Relaxed structures: SrSiVBiO8

In SrSiVBiO8, every Bi atom was replaced by Nb, Sb or Ta. Each began in the structure of SrSiVBiO8, and the atoms and the lattice relaxed within its symmetry.

SrSiVBiO8 (P3), unstable to distortion according to a learned potential, relaxed in LDA+U (VASP):
{"group": "P3", "cell": {"a": 5.057, "c": 6.867}, "sites": [["Bi", "1b", "1/3", "2/3", 0.2898], ["O", "1b", "1/3", "2/3", 0.0042], ["O", "1c", "2/3", "1/3", 0.9599], ["O", "3d", 0.2862, 0.0289, 0.3485], ["O", "3d", 0.2985, 0.2647, 0.6617], ["Si", "1a", 0, 0, 0.5082], ["Sr", "1a", 0, 0, 0.9866], ["V", "1c", "2/3", "1/3", 0.7205]]}

SrSiVBiO8 (P3), unstable to distortion according to a learned potential, relaxed in mBEEF (VASP):
{"group": "P3", "cell": {"a": 5.181, "c": 7.138}, "sites": [["Bi", "1b", "1/3", "2/3", 0.2923], ["O", "1b", "1/3", "2/3", 0.0178], ["O", "1c", "2/3", "1/3", 0.9456], ["O", "3d", 0.2706, 0.006, 0.3554], ["O", "3d", 0.3025, 0.245, 0.6576], ["Si", "1a", 0, 0, 0.5082], ["Sr", "1a", 0, 0, 0.981], ["V", "1c", "2/3", "1/3", 0.716]]}

SrSiNbVO8 (P3), unstable to distortion according to a learned potential, relaxed in LDA+U (VASP):
{"group": "P3", "cell": {"a": 5.402, "c": 6.435}, "sites": [["Nb", "1b", "1/3", "2/3", 0.2539], ["O", "1b", "1/3", "2/3", 0.9778], ["O", "1c", "2/3", "1/3", 0.0007], ["O", "3d", 0.144, 0.8509, 0.3393], ["O", "3d", 0.3075, 0.1521, 0.6683], ["Si", "1a", 0, 0, 0.5048], ["Sr", "1a", 0, 0, 0.9968], ["V", "1c", "2/3", "1/3", 0.7435]]}

SrSiNbVO8 (P3), unstable to distortion according to a learned potential, relaxed in mBEEF (VASP):
{"group": "P3", "cell": {"a": 5.433, "c": 6.663}, "sites": [["Nb", "1b", "1/3", "2/3", 0.2664], ["O", "1b", "1/3", "2/3", 0.0013], ["O", "1c", "2/3", "1/3", 0.9801], ["O", "3d", 0.1463, 0.8526, 0.3448], ["O", "3d", 0.309, 0.1542, 0.6625], ["Si", "1a", 0, 0, 0.503], ["Sr", "1a", 0, 0, 0.994], ["V", "1c", "2/3", "1/3", 0.7333]]}

SrSiNbVO8 (P3), unstable to distortion according to a learned potential, relaxed in r2SCAN (GPAW):
{"group": "P3", "cell": {"a": 5.435, "c": 6.569}, "sites": [["Nb", "1b", "1/3", "2/3", 0.2606], ["O", "1b", "1/3", "2/3", 0.9921], ["O", "1c", "2/3", "1/3", 0.9885], ["O", "3d", 0.1457, 0.8512, 0.3414], ["O", "3d", 0.3095, 0.1536, 0.6657], ["Si", "1a", 0, 0, 0.5034], ["Sr", "1a", 0, 0, 0.9953], ["V", "1c", "2/3", "1/3", 0.7388]]}

SrSiVSbO8 (P3), relaxed in LDA+U (VASP):
{"group": "P3", "cell": {"a": 5.026, "c": 6.85}, "sites": [["O", "1b", "1/3", "2/3", 0.0109], ["O", "1c", "2/3", "1/3", 0.9647], ["O", "3d", 0.2778, 0.0003, 0.3485], ["O", "3d", 0.2997, 0.2613, 0.66], ["Sb", "1b", "1/3", "2/3", 0.2821], ["Si", "1a", 0, 0, 0.5057], ["Sr", "1a", 0, 0, 0.9873], ["V", "1c", "2/3", "1/3", 0.7239]]}

SrSiVSbO8 (P3), relaxed in mBEEF (VASP):
{"group": "P3", "cell": {"a": 5.168, "c": 7.033}, "sites": [["O", "1b", "1/3", "2/3", 0.0208], ["O", "1c", "2/3", "1/3", 0.9566], ["O", "3d", 0.0286, 0.2838, 0.3522], ["O", "3d", 0.3045, 0.2361, 0.6566], ["Sb", "1b", "1/3", "2/3", 0.2837], ["Si", "1a", 0, 0, 0.505], ["Sr", "1a", 0, 0, 0.9847], ["V", "1c", "2/3", "1/3", 0.723]]}

SrSiVSbO8 (P3), relaxed in r2SCAN (GPAW):
{"group": "P3", "cell": {"a": 5.083, "c": 7.015}, "sites": [["O", "1b", "1/3", "2/3", 0.022], ["O", "1c", "2/3", "1/3", 0.9548], ["O", "3d", 0.0137, 0.2841, 0.352], ["O", "3d", 0.3029, 0.2546, 0.6573], ["Sb", "1b", "1/3", "2/3", 0.2845], ["Si", "1a", 0, 0, 0.5049], ["Sr", "1a", 0, 0, 0.9847], ["V", "1c", "2/3", "1/3", 0.7212]]}

SrSiTaVO8 (P3), unstable to distortion according to a learned potential, relaxed in LDA+U (VASP):
{"group": "P3", "cell": {"a": 5.408, "c": 6.439}, "sites": [["O", "1b", "1/3", "2/3", 0.9766], ["O", "1c", "2/3", "1/3", 0.0005], ["O", "3d", 0.1428, 0.8507, 0.3396], ["O", "3d", 0.3077, 0.1518, 0.6681], ["Si", "1a", 0, 0, 0.5049], ["Sr", "1a", 0, 0, 0.9959], ["Ta", "1b", "1/3", "2/3", 0.2554], ["V", "1c", "2/3", "1/3", 0.7436]]}

SrSiTaVO8 (P3), unstable to distortion according to a learned potential, relaxed in mBEEF (VASP):
{"group": "P3", "cell": {"a": 5.436, "c": 6.674}, "sites": [["O", "1b", "1/3", "2/3", 0.0004], ["O", "1c", "2/3", "1/3", 0.9796], ["O", "3d", 0.1462, 0.853, 0.3453], ["O", "3d", 0.3091, 0.1543, 0.6624], ["Si", "1a", 0, 0, 0.5031], ["Sr", "1a", 0, 0, 0.9929], ["Ta", "1b", "1/3", "2/3", 0.2676], ["V", "1c", "2/3", "1/3", 0.7333]]}

SrSiTaVO8 (P3), unstable to distortion according to a learned potential, relaxed in r2SCAN (GPAW):
{"group": "P3", "cell": {"a": 5.445, "c": 6.577}, "sites": [["O", "1b", "1/3", "2/3", 0.9886], ["O", "1c", "2/3", "1/3", 0.9883], ["O", "3d", 0.145, 0.8519, 0.3423], ["O", "3d", 0.3097, 0.1538, 0.6658], ["Si", "1a", 0, 0, 0.5042], ["Sr", "1a", 0, 0, 0.9943], ["Ta", "1b", "1/3", "2/3", 0.2614], ["V", "1c", "2/3", "1/3", 0.739]]}
